Relaxed structures: YScAuGa

Hydrostatic pressure was applied to YScAuGa. The atoms and the lattice relaxed at each pressure.

YScAuGa (P-43m), at 1.5 GPa, relaxed in PBEsol (VASP):
{"group": "P-43m", "cell": {"a": 6.859}, "sites": [["Au", "1b", 0.5, 0.5, 0.5], ["Au", "3c", 0, 0.5, 0.5], ["Ga", "1a", 0, 0, 0], ["Ga", "3d", 0, 0, 0.5], ["Sc", "4e", 0.2543, 0.2543, 0.2543], ["Y", "4e", 0.2461, 0.2461, 0.7539]]}

YScAuGa (P-43m), at 3 GPa, relaxed in PBEsol (VASP):
{"group": "P-43m", "cell": {"a": 6.825}, "sites": [["Au", "1b", 0.5, 0.5, 0.5], ["Au", "3c", 0, 0.5, 0.5], ["Ga", "1a", 0, 0, 0], ["Ga", "3d", 0, 0, 0.5], ["Sc", "4e", 0.2542, 0.2542, 0.2542], ["Y", "4e", 0.2458, 0.2458, 0.7542]]}

YScAuGa (P-43m), at 6 GPa, relaxed in PBEsol (VASP):
{"group": "P-43m", "cell": {"a": 6.762}, "sites": [["Au", "1b", 0.5, 0.5, 0.5], ["Au", "3c", 0, 0.5, 0.5], ["Ga", "1a", 0, 0, 0], ["Ga", "3d", 0, 0, 0.5], ["Sc", "4e", 0.2538, 0.2538, 0.2538], ["Y", "4e", 0.2453, 0.2453, 0.7547]]}
